Relaxed structures: MnPd9Au2

In MnPd9Au2, every Pd atom was replaced by Ag or Pt. Each began in the structure of MnPd9Au2, and the atoms and the lattice relaxed within its symmetry.

MnPd9Au2 (P4/mmm), spin-polarized, relaxed in BEEF-vdW (VASP):
{"group": "P4/mmm", "cell": {"a": 4.017, "c": 12.009}, "sites": [["Au", "2g", 0, 0, 0.3311], ["Mn", "1a", 0, 0, 0], ["Pd", "1c", 0.5, 0.5, 0], ["Pd", "2e", 0, 0.5, 0.5], ["Pd", "2h", 0.5, 0.5, 0.3294], ["Pd", "4i", 0, 0.5, 0.1603]]}

MnPd9Au2 (P4/mmm), spin-polarized, relaxed in LDA (GPAW):
{"group": "P4/mmm", "cell": {"a": 3.875, "c": 11.587}, "sites": [["Au", "2g", 0, 0, 0.3305], ["Mn", "1a", 0, 0, 0], ["Pd", "1c", 0.5, 0.5, 0], ["Pd", "2e", 0, 0.5, 0.5], ["Pd", "2h", 0.5, 0.5, 0.3288], ["Pd", "4i", 0, 0.5, 0.1587]]}

MnPd9Au2 (P4/mmm), spin-polarized, relaxed in revTPSS (VASP):
{"group": "P4/mmm", "cell": {"a": 3.911, "c": 11.702}, "sites": [["Au", "2g", 0, 0, 0.3312], ["Mn", "1a", 0, 0, 0], ["Pd", "1c", 0.5, 0.5, 0], ["Pd", "2e", 0, 0.5, 0.5], ["Pd", "2h", 0.5, 0.5, 0.3298], ["Pd", "4i", 0, 0.5, 0.1608]]}

MnAg9Au2 (P4/mmm), spin-polarized, relaxed in revTPSS (VASP):
{"group": "P4/mmm", "cell": {"a": 4.049, "c": 12.147}, "sites": [["Ag", "1c", 0.5, 0.5, 0], ["Ag", "2e", 0, 0.5, 0.5], ["Ag", "2h", 0.5, 0.5, 0.3322], ["Ag", "4i", 0, 0.5, 0.1637], ["Au", "2g", 0, 0, 0.3323], ["Mn", "1a", 0, 0, 0]]}

MnPt9Au2 (P4/mmm), spin-polarized, relaxed in BEEF-vdW (VASP):
{"group": "P4/mmm", "cell": {"a": 4.007, "c": 12.087}, "sites": [["Au", "2g", 0, 0, 0.3314], ["Mn", "1a", 0, 0, 0], ["Pt", "1c", 0.5, 0.5, 0], ["Pt", "2e", 0, 0.5, 0.5], ["Pt", "2h", 0.5, 0.5, 0.3286], ["Pt", "4i", 0, 0.5, 0.1591]]}

MnPt9Au2 (P4/mmm), spin-polarized, relaxed in LDA (GPAW):
{"group": "P4/mmm", "cell": {"a": 3.894, "c": 11.763}, "sites": [["Au", "2g", 0, 0, 0.3306], ["Mn", "1a", 0, 0, 0], ["Pt", "1c", 0.5, 0.5, 0], ["Pt", "2e", 0, 0.5, 0.5], ["Pt", "2h", 0.5, 0.5, 0.3283], ["Pt", "4i", 0, 0.5, 0.1578]]}

MnPt9Au2 (P4/mmm), spin-polarized, relaxed in revTPSS (VASP):
{"group": "P4/mmm", "cell": {"a": 3.922, "c": 11.837}, "sites": [["Au", "2g", 0, 0, 0.3314], ["Mn", "1a", 0, 0, 0], ["Pt", "1c", 0.5, 0.5, 0], ["Pt", "2e", 0, 0.5, 0.5], ["Pt", "2h", 0.5, 0.5, 0.3291], ["Pt", "4i", 0, 0.5, 0.1597]]}

MnAg9Au2 (P4/mmm), held on the lattice of MnPd9Au2, spin-polarized, relaxed in PBEsol (VASP):
{"group": "P4/mmm", "cell": {"a": 3.904, "c": 11.687}, "sites": [["Ag", "1c", 0.5, 0.5, 0], ["Ag", "2e", 0, 0.5, 0.5], ["Ag", "2h", 0.5, 0.5, 0.331], ["Ag", "4i", 0, 0.5, 0.1618], ["Au", "2g", 0, 0, 0.3315], ["Mn", "1a", 0, 0, 0]]}

MnAg9Au2 (P4/mmm), held on the lattice of MnPd9Au2, spin-polarized, relaxed in revTPSS (VASP):
{"group": "P4/mmm", "cell": {"a": 3.911, "c": 11.702}, "sites": [["Ag", "1c", 0.5, 0.5, 0], ["Ag", "2e", 0, 0.5, 0.5], ["Ag", "2h", 0.5, 0.5, 0.3312], ["Ag", "4i", 0, 0.5, 0.1622], ["Au", "2g", 0, 0, 0.3317], ["Mn", "1a", 0, 0, 0]]}
